Relaxed structures: CdHgTe2

In CdHgTe2, every Hg atom was replaced by Mg, Zn or Pb. Each began in the structure of CdHgTe2, and the atoms and the lattice relaxed within its symmetry.

CdPbTe2 (R3m), unstable to distortion according to a learned potential, relaxed in PBEsol (VASP):
{"group": "R3m", "cell": {"a": 4.601, "c": 25.955}, "sites": [["Cd", "3a", 0, 0, 0.5013], ["Pb", "3a", 0, 0, 0.0034], ["Te", "3a", 0, 0, 0.1333], ["Te", "3a", 0, 0, 0.612]]}

CdPbTe2 (R3m), held on the lattice of CdHgTe2, relaxed in PBEsol (VASP):
{"group": "R3m", "cell": {"a": 4.604, "c": 22.5}, "sites": [["Cd", "3a", 0, 0, 0.4923], ["Pb", "3a", 0, 0, 0.004], ["Te", "3a", 0, 0, 0.1397], ["Te", "3a", 0, 0, 0.614]]}
